Computed properties of TaTiB2 (R-3m)

This crystal was built from TaWC2 (R-3m; itself made from TaC by substitution) by replacing C by B, then replacing W by Ti.

PBE: plane-wave DFT (GPAW), gave the structure
MACE-MPA-0: machine-learned potential, relaxed for itself
rSCAN: meta-GGA DFT (VASP), at the PBE geometry

Computing times, on virtual CPUs of a shared server
Method | k-points | One run
PBE (GPAW) | 13×13×13 | 3.1 min on 2 CPUs
rSCAN (VASP) | 13×13×13 | not given
MACE-MPA-0 | n/a | under 1 s on 1 CPU
One run is the wall time to compute the 4-atom cell from scratch, at fixed geometry with those k-points, plus any analysis of its bands, orbitals and charges, which differs between methods.

The density of states is a broadened average over interpolated bands, and can be 20% or more from the value at the Fermi level itself. The Fermi velocity is from interpolated bands, which at times puts it 10 to 20% too low.

Formation energy (eV/atom): PBE gives −0.520, MACE-MPA-0 gives −0.534
Volume per atom (Å³): PBE gives 11.89, MACE-MPA-0 gives 11.82
Bulk modulus (GPa): MACE-MPA-0 gives 238
Density of states at E_F (states/eV per atom): PBE gives 0.37, rSCAN gives 0.34
Mean Fermi velocity (10⁵ m/s): PBE gives 6.5, rSCAN gives 7.1

It has no band gap in PBE, and the states at the Fermi level are mainly Ti d and Ta d.

A sample of this composition has been made, with a cell that fits Pnma (Talmy et al., 2021).

At 0 K, MACE-MPA-0 finds no imaginary vibration in a supercell of 16 atoms.

{"space_group": "R-3m (No. 166, hexagonal axes)", "abc_angstrom": [3.232, 3.232, 15.773], "angles": [90, 90, 120], "sites": [["B", "6c", 0, 0, 0.2512], ["Ta", "3b", 0, 0, 0.5], ["Ti", "3a", 0, 0, 0]]}